Relaxed structures: Y2Sc3In2N7

In Y2Sc3In2N7, every In atom was replaced by Al or Ga. Each began in the structure of Y2Sc3In2N7, and the atoms and the lattice relaxed within its symmetry.

Y2Sc3Ga2N7 (Imm2), held on the lattice of Y2Sc3In2N7, relaxed in PBE (VASP):
{"group": "Imm2", "cell": {"a": 3.323, "b": 4.731, "c": 23.005}, "sites": [["Ga", "2a", 0, 0, 0.1449], ["Ga", "2a", 0, 0, 0.8608], ["N", "2b", 0, 0.5, 0.1418], ["N", "2b", 0, 0.5, 0.2806], ["N", "2b", 0, 0.5, 0.4217], ["N", "2b", 0, 0.5, 0.5756], ["N", "2b", 0, 0.5, 0.708], ["N", "2b", 0, 0.5, 0.8608], ["N", "2b", 0, 0.5, 0.9997], ["Sc", "2a", 0, 0, 0.428], ["Sc", "2a", 0, 0, 0.5766], ["Sc", "2a", 0, 0, 0.7122], ["Y", "2a", 0, 0, 0.0028], ["Y", "2a", 0, 0, 0.2865]]}
